Relaxed structures: Sr2As

Films of Sr2As with (100) faces were cut to different thicknesses. Each has the bulk's composition, and bare surfaces. The in-plane lattice was held at the bulk's, and all atoms relaxed.

Sr2As (I4/mmm), relaxed in r2SCAN:
{"group": "I4/mmm", "cell": {"a": 4.819, "c": 16.903}, "sites": [["As", "4e", 0, 0, 0.3665], ["Sr", "4c", 0, 0.5, 0], ["Sr", "4e", 0, 0, 0.1812]]}

Sr2As (I4/mmm), relaxed in PBEsol:
{"group": "I4/mmm", "cell": {"a": 4.76, "c": 16.724}, "sites": [["As", "4e", 0, 0, 0.3669], ["Sr", "4c", 0, 0.5, 0], ["Sr", "4e", 0, 0, 0.1814]]}

Sr2As (I4/mmm), relaxed in r2SCAN+D4:
{"group": "I4/mmm", "cell": {"a": 4.802, "c": 16.87}, "sites": [["As", "4e", 0, 0, 0.3664], ["Sr", "4c", 0, 0.5, 0], ["Sr", "4e", 0, 0, 0.1811]]}

The (100) surface of Sr2As (I4/mmm), 4.8 Å film, relaxed in r2SCAN:
12
Lattice="16.9023 0 0 0 4.8195 0 0 0 15.3801" pbc="T T F"
Sr 8.451 0 5.306
Sr 4.964 2.41 6.336
Sr 11.938 2.41 6.336
Sr 0 0 7.062
As 6.32 0 7.665
As 10.583 0 7.665
As 2.132 2.41 7.715
As 14.771 2.41 7.715
Sr 8.451 2.41 8.318
Sr 3.487 0 9.044
Sr 13.416 0 9.044
Sr 0 2.41 10.074

The (100) surface of Sr2As (I4/mmm), 4.8 Å film, relaxed in PBEsol:
12
Lattice="16.7242 0 0 0 4.76 0 0 0 15.3801" pbc="T T F"
Sr 8.362 0 5.324
Sr 4.89 2.38 6.322
Sr 11.834 2.38 6.322
Sr 0 0 7.074
As 6.255 0 7.636
As 10.469 0 7.636
As 2.107 2.38 7.744
As 14.617 2.38 7.744
Sr 8.362 2.38 8.306
Sr 3.472 0 9.058
Sr 13.253 0 9.058
Sr 0 2.38 10.056

The (100) surface of Sr2As (I4/mmm), 4.8 Å film, relaxed in r2SCAN+D4:
12
Lattice="16.8701 0 0 0 4.8021 0 0 0 15.3801" pbc="T T F"
Sr 8.435 0 5.308
Sr 4.957 2.401 6.335
Sr 11.914 2.401 6.335
Sr 0 0 7.054
As 6.309 0 7.674
As 10.561 0 7.674
As 2.126 2.401 7.706
As 14.744 2.401 7.706
Sr 8.435 2.401 8.326
Sr 3.478 0 9.045
Sr 13.392 0 9.045
Sr 0 2.401 10.072

The (100) surface of Sr2As (I4/mmm), 7.1 Å film, relaxed in r2SCAN:
18
Lattice="16.9023 0 0 0 4.8195 0 0 0 17.7602" pbc="T T F"
Sr 0 0 5.83
Sr 8.451 0 5.842
As 2.122 2.41 6.687
As 14.78 2.41 6.687
Sr 5.106 2.41 6.758
Sr 11.797 2.41 6.758
Sr 2.806 0 8.88
As 6.13 0 8.88
As 10.772 0 8.88
Sr 14.096 0 8.88
Sr 0 2.41 8.88
Sr 8.451 2.41 8.88
Sr 5.106 2.41 11.002
Sr 11.797 2.41 11.002
As 2.122 2.41 11.074
As 14.78 2.41 11.074
Sr 0 0 11.93
Sr 8.451 0 11.918

The (100) surface of Sr2As (I4/mmm), 7.1 Å film, relaxed in PBEsol:
18
Lattice="16.7242 0 0 0 4.76 0 0 0 17.7602" pbc="T T F"
Sr 0 0 5.863
Sr 8.362 0 5.923
As 2.094 2.38 6.701
As 14.63 2.38 6.701
Sr 5.065 2.38 6.788
Sr 11.66 2.38 6.788
Sr 2.78 0 8.88
As 6.061 0 8.88
As 10.663 0 8.88
Sr 13.944 0 8.88
Sr 0 2.38 8.88
Sr 8.362 2.38 8.88
Sr 5.065 2.38 10.972
Sr 11.66 2.38 10.972
As 2.094 2.38 11.06
As 14.63 2.38 11.06
Sr 8.362 0 11.837
Sr 0 0 11.897

The (100) surface of Sr2As (I4/mmm), 7.1 Å film, relaxed in r2SCAN+D4:
18
Lattice="16.8701 0 0 0 4.8021 0 0 0 17.7602" pbc="T T F"
Sr 0 0 5.83
Sr 8.435 0 5.842
As 2.119 2.401 6.69
As 14.751 2.401 6.69
Sr 5.1 2.401 6.758
Sr 11.77 2.401 6.758
Sr 2.803 0 8.88
As 6.118 0 8.88
As 10.753 0 8.88
Sr 14.067 0 8.88
Sr 0 2.401 8.88
Sr 8.435 2.401 8.88
Sr 5.1 2.401 11.002
Sr 11.77 2.401 11.002
As 2.119 2.401 11.071
As 14.751 2.401 11.071
Sr 0 0 11.93
Sr 8.435 0 11.918

The (100) surface of Sr2As (I4/mmm), 9.5 Å film, relaxed in r2SCAN:
24
Lattice="16.9023 0 0 0 4.8195 0 0 0 20.1404" pbc="T T F"
Sr 8.451 0 5.357
Sr 0 0 6.451
Sr 5.024 2.41 6.53
Sr 11.878 2.41 6.53
As 2.119 2.41 7.199
As 14.784 2.41 7.199
Sr 8.451 2.41 8.225
As 6.191 0 8.267
As 10.712 0 8.267
Sr 2.981 0 9.05
Sr 13.921 0 9.05
Sr 0 2.41 9.373
Sr 8.451 0 10.768
Sr 5.47 2.41 11.09
Sr 11.432 2.41 11.09
Sr 0 0 11.915
As 2.261 2.41 11.873
As 14.642 2.41 11.873
As 6.333 0 12.941
As 10.57 0 12.941
Sr 3.427 0 13.61
Sr 13.475 0 13.61
Sr 8.451 2.41 13.69
Sr 0 2.41 14.783

The (100) surface of Sr2As (I4/mmm), 9.5 Å film, relaxed in PBEsol:
24
Lattice="16.7242 0 0 0 4.76 0 0 0 20.1404" pbc="T T F"
Sr 8.362 0 5.377
Sr 0 0 6.419
Sr 5.011 2.38 6.645
Sr 11.713 2.38 6.645
As 2.087 2.38 7.158
As 14.637 2.38 7.158
Sr 8.362 2.38 8.285
As 6.095 0 8.41
As 10.63 0 8.41
Sr 2.938 0 9.068
Sr 13.786 0 9.068
Sr 0 2.38 9.318
Sr 8.362 0 10.822
Sr 5.424 2.38 11.072
Sr 11.3 2.38 11.072
As 2.267 2.38 11.73
As 14.457 2.38 11.73
Sr 0 0 11.855
As 6.275 0 12.982
As 10.449 0 12.982
Sr 3.351 0 13.495
Sr 13.373 0 13.495
Sr 8.362 2.38 13.722
Sr 0 2.38 14.763

The (100) surface of Sr2As (I4/mmm), 9.5 Å film, relaxed in r2SCAN+D4:
24
Lattice="16.8701 0 0 0 4.8021 0 0 0 20.1404" pbc="T T F"
Sr 8.435 0 5.341
Sr 0 0 6.459
Sr 5.012 2.401 6.535
Sr 11.858 2.401 6.535
As 2.114 2.401 7.213
As 14.756 2.401 7.213
Sr 8.435 2.401 8.22
As 6.174 0 8.283
As 10.696 0 8.283
Sr 2.974 0 9.07
Sr 13.897 0 9.07
Sr 0 2.401 9.382
Sr 8.435 0 10.758
Sr 5.462 2.401 11.07
Sr 11.409 2.401 11.07
Sr 0 0 11.921
As 2.261 2.401 11.857
As 14.609 2.401 11.857
As 6.321 0 12.928
As 10.549 0 12.928
Sr 3.423 0 13.605
Sr 13.447 0 13.605
Sr 8.435 2.401 13.681
Sr 0 2.401 14.8

The (100) surface of Sr2As (I4/mmm), 11.9 Å film, relaxed in r2SCAN:
30
Lattice="16.9023 0 0 0 4.8195 0 0 0 22.5205" pbc="T T F"
Sr 8.451 0 5.884
Sr 0 0 5.969
As 2.18 2.41 6.726
Sr 5.141 2.41 6.737
Sr 11.761 2.41 6.737
As 14.722 2.41 6.726
As 6.193 0 8.732
As 10.709 0 8.732
Sr 8.451 2.41 8.699
Sr 2.905 0 8.829
Sr 13.998 0 8.829
Sr 0 2.41 8.788
Sr 0 0 11.26
Sr 8.451 0 11.26
As 2.254 2.41 11.26
Sr 5.341 2.41 11.26
Sr 11.562 2.41 11.26
As 14.648 2.41 11.26
Sr 2.905 0 13.692
Sr 13.998 0 13.692
Sr 0 2.41 13.732
As 6.193 0 13.788
As 10.709 0 13.788
Sr 8.451 2.41 13.822
As 2.18 2.41 15.795
Sr 5.141 2.41 15.783
Sr 11.761 2.41 15.783
As 14.722 2.41 15.795
Sr 0 0 16.552
Sr 8.451 0 16.636

The (100) surface of Sr2As (I4/mmm), 11.9 Å film, relaxed in PBEsol:
30
Lattice="16.7242 0 0 0 4.76 0 0 0 22.5205" pbc="T T F"
Sr 8.362 0 5.91
Sr 0 0 6.024
As 2.157 2.38 6.773
Sr 5.114 2.38 6.809
Sr 11.61 2.38 6.809
As 14.567 2.38 6.773
Sr 8.362 2.38 8.734
As 6.124 0 8.794
As 10.6 0 8.794
Sr 0 2.38 8.816
Sr 2.891 0 8.876
Sr 13.833 0 8.876
Sr 0 0 11.26
Sr 8.362 0 11.26
As 2.221 2.38 11.26
Sr 5.286 2.38 11.26
Sr 11.438 2.38 11.26
As 14.503 2.38 11.26
Sr 2.891 0 13.645
Sr 13.833 0 13.645
As 6.124 0 13.727
As 10.6 0 13.727
Sr 0 2.38 13.705
Sr 8.362 2.38 13.787
As 2.157 2.38 15.747
Sr 5.114 2.38 15.712
Sr 11.61 2.38 15.712
As 14.567 2.38 15.747
Sr 0 0 16.497
Sr 8.362 0 16.61

The (100) surface of Sr2As (I4/mmm), 11.9 Å film, relaxed in r2SCAN+D4:
30
Lattice="16.8701 0 0 0 4.8021 0 0 0 22.5205" pbc="T T F"
Sr 8.435 0 5.866
Sr 0 0 5.975
As 2.175 2.401 6.739
Sr 5.134 2.401 6.744
Sr 11.737 2.401 6.744
As 14.695 2.401 6.739
Sr 8.435 2.401 8.699
Sr 2.903 0 8.842
As 6.178 0 8.752
As 10.693 0 8.752
Sr 13.967 0 8.842
Sr 0 2.401 8.797
Sr 0 0 11.26
Sr 8.435 0 11.26
As 2.25 2.401 11.26
Sr 5.335 2.401 11.26
Sr 11.535 2.401 11.26
As 14.62 2.401 11.26
Sr 2.903 0 13.679
Sr 13.967 0 13.679
Sr 0 2.401 13.723
As 6.178 0 13.769
As 10.693 0 13.769
Sr 8.435 2.401 13.822
As 2.175 2.401 15.782
Sr 5.134 2.401 15.776
Sr 11.737 2.401 15.776
As 14.695 2.401 15.782
Sr 0 0 16.545
Sr 8.435 0 16.654
